Ag3Ti3CrO8 (R-3m)

The starting structure is that of Li3Co3MnO8 (R-3m), with Mn replaced by Cr, Co replaced by Ti, and Li replaced by Ag.

Method
VASP relaxed the atoms and the lattice in PBE+U, with PBE PAW potentials (O, Ti_pv, Cr_pv, Ag), a 520 eV cutoff, Gaussian smearing of 0.05 eV, U = 3.7 eV on Cr d and 5×5×5 k-points along the computed cell's own vectors. r2SCAN was run once at that geometry, with no U, from the same starting spins. Its potential for Cr has the 3p shell in the core. The spins are collinear and spin–orbit coupling is left out, so no moment has an orbital part. An atom's moment is the part within a sphere round it, so the atoms' moments needn't add up to the cell's. In a test, such moments on V to Ni lay typically 0.2 to 0.4 μB from measured ordered moments.

Computing times, on virtual CPUs of a shared Intel Xeon server
Method | k-points | Work | Runs | Total CPU time
PBE+U (VASP) | 5×5×5 | 1 cell of 15 atoms, relaxed | 3 | 54 min
r2SCAN (VASP) | 5×5×5 | 1 cell of 15 atoms, fixed geometry | 1 | 82 min
A total includes any relaxation, mostly from another method's geometry, and further runs for band edges, spin states, other properties or references, whose cells and meshes can differ.

A machine-learned potential finds that the relaxed structure, once disturbed, distorts and gains about 31 meV per atom or more. The atoms moved far, or the cell changed much in shape, as it relaxed. So its bonds may not be those of the starting structure. The PBE+U formation energy is against the pure elements, each relaxed by the same method but with no U on Cr. It includes the fitted corrections of Wang et al. (2021) that the Materials Project uses: −0.687 eV for each O and −1.999 eV for each Cr. In a test on known compounds, such values lay typically 0.05 eV per atom from measured enthalpies, and over 0.18 in one case of ten. It doesn't show whether the crystal is stable against other compounds.

Structure
The crystal is trigonal (R-3m). Its 15-atom cell in JSON:
{"lattice_angstrom": [[2.9728, 1.7163, 7.1974], [-2.9728, 1.7163, 7.1974], [0.0, -3.4327, 7.1974]], "species": ["O", "O", "O", "O", "O", "O", "O", "O", "Ti", "Ti", "Ti", "Cr", "Ag", "Ag", "Ag"], "fractional": [[0.7056, 0.2167, 0.2167], [0.2167, 0.7056, 0.2167], [0.2167, 0.2167, 0.7056], [0.7143, 0.7143, 0.7143], [0.2857, 0.2857, 0.2857], [0.7833, 0.7833, 0.2944], [0.7833, 0.2944, 0.7833], [0.2944, 0.7833, 0.7833], [0.5, 0.5, 0.0], [0.5, 0.0, 0.5], [0.0, 0.5, 0.5], [0.0, 0.0, 0.0], [0.0, 0.5, 0.0], [0.5, 0.0, 0.0], [0.0, 0.0, 0.5]]}

Spin moments in μB, in the same order of atoms:
PBE+U: −0.01 −0.01 −0.01 0.00 0.00 −0.01 −0.01 −0.01 0.01 0.01 0.01 2.91 0.00 0.00 0.00
r2SCAN: 0.00 0.00 0.00 0.00 0.00 0.00 0.00 0.00 0.02 0.02 0.02 2.83 0.00 0.00 0.00

Results
Net spin moment of the 15-atom cell: PBE+U gives 3.00 μB, r2SCAN gives 3.00 μB
Formation energy: PBE+U gives −2.285 eV/atom
Volume: PBE+U gives 14.69 Å³ per atom

In PBE+U the state given has parallel spins, and a gap at the computed k-points. Its spins started with sizes of 0.6 μB on Ti and 4 μB on Cr. The crystal was relaxed from a start with parallel spins. No other order was tried, so the true one is left open. The relaxation kept the symmetry of the atoms and their starting spins. Any distortions of under 0.02 Å were then averaged out.